Crystal record: BaNiPdAs2 (P2/m)

This crystal was derived from BaNi2As2 (C2/m) by making a 2 + 2 superlattice of Ni and Pd (100) planes (on the ordered crystal's own axes).

PBEsol: plane-wave DFT (VASP), gave the structure
PET-OMat-S: machine-learned potential, relaxed for itself

Computing times, on virtual CPUs of a shared server
Method | k-points | One run
PBEsol (VASP) | 8×8×2 | 3.5 min on 16 CPUs
PET-OMat-S | n/a | under 1 s on 1 CPU
One run is the wall time to compute the 20-atom cell from scratch, at fixed geometry with those k-points, plus any analysis of its bands, orbitals and charges, which differs between methods.

The density of states is a broadened average over interpolated bands, and can be 20% or more from the value at the Fermi level itself. The properties listed below are for a state with no moment on Ni.

The crystal is monoclinic (P2/m). Its primitive cell in POSCAR format:
BaNiPdAs2
1.0
0 -4.2304 0
-4.284 0 0.0183
-0.1884 0 -22.5727
Pd Ni As Ba
4 4 8 4
Direct
0.5 0.0003 0.8792
0 0.5037 0.6216
0 0.4963 0.8784
0.5 0.9997 0.6208
0.5 0.0603 0.3692
0 0.554 0.1271
0 0.446 0.3729
0.5 0.9397 0.1308
0 0.9975 0.8204
0 0.959 0.3277
0.5 0.4521 0.0854
0.5 0.5017 0.5636
0.5 0.4983 0.9364
0.5 0.5479 0.4146
0 0.041 0.1723
0 0.0025 0.6796
0 0.9937 0.0076
0 0.0063 0.4924
0.5 0.5 0.25
0.5 0.5 0.75

Method | Formation energy (eV/atom) | Volume per atom (Å³) | Bulk modulus (GPa) | Density of states within 0.4 eV of E_F (states/eV per atom)
PBEsol | −0.708 | 20.46 | n/a | 0.65
PET-OMat-S | −0.681 | 21.72 | 50 | n/a

It has no band gap in PBEsol.

At 0 K, PET-OMat-S finds no imaginary vibration in a supercell of 80 atoms.